Relaxed structures: Nb5CN4

Hydrostatic pressure was applied to Nb5CN4. The atoms and the lattice relaxed at each pressure.

Nb5CN4 (R-3m), unstable to distortion according to a learned potential, relaxed in vdW-DF3-opt2 (Quantum ESPRESSO):
{"group": "R-3m", "cell": {"a": 3.129, "c": 38.211}, "sites": [["C", "3b", 0, 0, 0.5], ["N", "6c", 0, 0, 0.099], ["N", "6c", 0, 0, 0.3009], ["Nb", "3a", 0, 0, 0], ["Nb", "6c", 0, 0, 0.1988], ["Nb", "6c", 0, 0, 0.3986]]}

Nb5CN4 (R-3m), at 5 GPa, relaxed in r2SCAN (our DFT code):
{"group": "R-3m", "cell": {"a": 3.12, "c": 38.071}, "sites": [["C", "3b", 0, 0, 0.5], ["N", "6c", 0, 0, 0.0989], ["N", "6c", 0, 0, 0.301], ["Nb", "3a", 0, 0, 0], ["Nb", "6c", 0, 0, 0.1984], ["Nb", "6c", 0, 0, 0.3983]]}

Nb5CN4 (R-3m), at 5 GPa, relaxed in PBEsol (our DFT code):
{"group": "R-3m", "cell": {"a": 3.096, "c": 37.837}, "sites": [["C", "3b", 0, 0, 0.5], ["N", "6c", 0, 0, 0.099], ["N", "6c", 0, 0, 0.3008], ["Nb", "3a", 0, 0, 0], ["Nb", "6c", 0, 0, 0.199], ["Nb", "6c", 0, 0, 0.3988]]}

Nb5CN4 (R-3m), at 10 GPa, relaxed in r2SCAN (our DFT code):
{"group": "R-3m", "cell": {"a": 3.105, "c": 37.889}, "sites": [["C", "3b", 0, 0, 0.5], ["N", "6c", 0, 0, 0.0989], ["N", "6c", 0, 0, 0.3009], ["Nb", "3a", 0, 0, 0], ["Nb", "6c", 0, 0, 0.1985], ["Nb", "6c", 0, 0, 0.3984]]}

Nb5CN4 (R-3m), at 10 GPa, relaxed in PBEsol (our DFT code):
{"group": "R-3m", "cell": {"a": 3.081, "c": 37.667}, "sites": [["C", "3b", 0, 0, 0.5], ["N", "6c", 0, 0, 0.099], ["N", "6c", 0, 0, 0.3007], ["Nb", "3a", 0, 0, 0], ["Nb", "6c", 0, 0, 0.1992], ["Nb", "6c", 0, 0, 0.3988]]}

Nb5CN4 (R-3m), at 15 GPa, relaxed in r2SCAN (our DFT code):
{"group": "R-3m", "cell": {"a": 3.091, "c": 37.72}, "sites": [["C", "3b", 0, 0, 0.5], ["N", "6c", 0, 0, 0.099], ["N", "6c", 0, 0, 0.3009], ["Nb", "3a", 0, 0, 0], ["Nb", "6c", 0, 0, 0.1986], ["Nb", "6c", 0, 0, 0.3984]]}

Nb5CN4 (R-3m), at 15 GPa, relaxed in PBEsol (our DFT code):
{"group": "R-3m", "cell": {"a": 3.068, "c": 37.505}, "sites": [["C", "3b", 0, 0, 0.5], ["N", "6c", 0, 0, 0.0991], ["N", "6c", 0, 0, 0.3007], ["Nb", "3a", 0, 0, 0], ["Nb", "6c", 0, 0, 0.1993], ["Nb", "6c", 0, 0, 0.3989]]}

Nb5CN4 (R-3m), at 20 GPa, relaxed in r2SCAN (our DFT code):
{"group": "R-3m", "cell": {"a": 3.077, "c": 37.562}, "sites": [["C", "3b", 0, 0, 0.5], ["N", "6c", 0, 0, 0.099], ["N", "6c", 0, 0, 0.3009], ["Nb", "3a", 0, 0, 0], ["Nb", "6c", 0, 0, 0.1987], ["Nb", "6c", 0, 0, 0.3985]]}

Nb5CN4 (R-3m), at 20 GPa, relaxed in PBEsol (our DFT code):
{"group": "R-3m", "cell": {"a": 3.055, "c": 37.35}, "sites": [["C", "3b", 0, 0, 0.5], ["N", "6c", 0, 0, 0.0991], ["N", "6c", 0, 0, 0.3007], ["Nb", "3a", 0, 0, 0], ["Nb", "6c", 0, 0, 0.1993], ["Nb", "6c", 0, 0, 0.3989]]}

Nb5CN4 (R-3m), at 20 GPa, relaxed in vdW-DF3-opt2 (Quantum ESPRESSO):
{"group": "R-3m", "cell": {"a": 3.069, "c": 37.519}, "sites": [["C", "3b", 0, 0, 0.5], ["N", "6c", 0, 0, 0.0991], ["N", "6c", 0, 0, 0.3007], ["Nb", "3a", 0, 0, 0], ["Nb", "6c", 0, 0, 0.1992], ["Nb", "6c", 0, 0, 0.3989]]}
